Relaxed structures: GeSi2N4

Biaxial strain was applied to GeSi2N4 in the (001) plane. Positive strain is tensile. Indices refer to the conventional cell of the ordered crystal (Cc). On the cubic axes of the simpler crystal in which Si and Ge aren't told apart, (001) is of the type {110}. The atoms and the rest of the lattice relaxed, so that the only stress is the imposed one.

GeSi2N4 (Cc), -1% biaxial strain in the (001) plane, relaxed in PBE (VASP):
{"group": "Cc", "cell": {"a": 6.512, "b": 9.299, "c": 5.724, "beta": 124.53}, "sites": [["Ge", "4a", 0.3139, 0.4344, 0.1296], ["N", "4a", 0.2177, 0.2203, 0.4976], ["N", "4a", 0.3116, 0.2405, 0.0583], ["N", "4a", 0.4813, 0.4661, 0.5118], ["N", "4a", 0.4896, 0.0026, 0.9314], ["Si", "4a", 0.2522, 0.1244, 0.2536], ["Si", "4a", 0.4337, 0.1868, 0.8678]]}

GeSi2N4 (Cc), -2% biaxial strain in the (001) plane, relaxed in PBE (VASP):
{"group": "Cc", "cell": {"a": 6.446, "b": 9.205, "c": 5.727, "beta": 124.08}, "sites": [["Ge", "4a", 0.1855, 0.0649, 0.3673], ["N", "4a", 0.0105, 0.4972, 0.568], ["N", "4a", 0.0176, 0.0335, 0.9876], ["N", "4a", 0.1905, 0.2589, 0.4438], ["N", "4a", 0.2813, 0.2794, 0.0025], ["Si", "4a", 0.0675, 0.3125, 0.6342], ["Si", "4a", 0.2472, 0.3755, 0.2465]]}

GeSi2N4 (Cc), -3% biaxial strain in the (001) plane, relaxed in PBE (VASP):
{"group": "Cc", "cell": {"a": 6.38, "b": 9.111, "c": 5.731, "beta": 123.63}, "sites": [["Ge", "4a", 0.1848, 0.0641, 0.3639], ["N", "4a", 0.0105, 0.4968, 0.5675], ["N", "4a", 0.0162, 0.033, 0.9867], ["N", "4a", 0.1928, 0.2582, 0.446], ["N", "4a", 0.2803, 0.2792, 0.0028], ["Si", "4a", 0.069, 0.3117, 0.6363], ["Si", "4a", 0.2463, 0.3753, 0.2467]]}

GeSi2N4 (Cc), -3% biaxial strain in the (001) plane, other dimensions held, relaxed in PBE (VASP):
{"group": "Cc", "cell": {"a": 6.38, "b": 9.111, "c": 5.666, "beta": 124.16}, "sites": [["Ge", "4a", 0.1854, 0.0651, 0.367], ["N", "4a", 0.0102, 0.4972, 0.5642], ["N", "4a", 0.0156, 0.0313, 0.9875], ["N", "4a", 0.1945, 0.2589, 0.4477], ["N", "4a", 0.2796, 0.2775, 0.0027], ["Si", "4a", 0.0678, 0.3125, 0.6347], ["Si", "4a", 0.2469, 0.3754, 0.2463]]}
